Relaxed structures: YAs

In YAs, a fraction x of the As atoms was replaced by Bi. Every composition used one cell of 8 atoms with 4 of these sites, and the atoms and the lattice relaxed.

Y2BiAs (P4/mmm), relaxed in PBEsol (VASP):
{"group": "P4/mmm", "cell": {"a": 4.249, "c": 6.012}, "sites": [["As", "1c", 0.5, 0.5, 0], ["Bi", "1b", 0, 0, 0.5], ["Y", "1a", 0, 0, 0], ["Y", "1d", 0.5, 0.5, 0.5]]}

Y2BiAs (P4/mmm), relaxed in PBE (Quantum ESPRESSO):
{"group": "P4/mmm", "cell": {"a": 4.307, "c": 6.095}, "sites": [["As", "1c", 0.5, 0.5, 0], ["Bi", "1b", 0, 0, 0.5], ["Y", "1a", 0, 0, 0], ["Y", "1d", 0.5, 0.5, 0.5]]}

YBi (Fm-3m), relaxed in PBEsol (VASP):
{"group": "Fm-3m", "cell": {"a": 6.237}, "sites": [["Bi", "4b", 0, 0, 0.5], ["Y", "4a", 0, 0, 0]]}
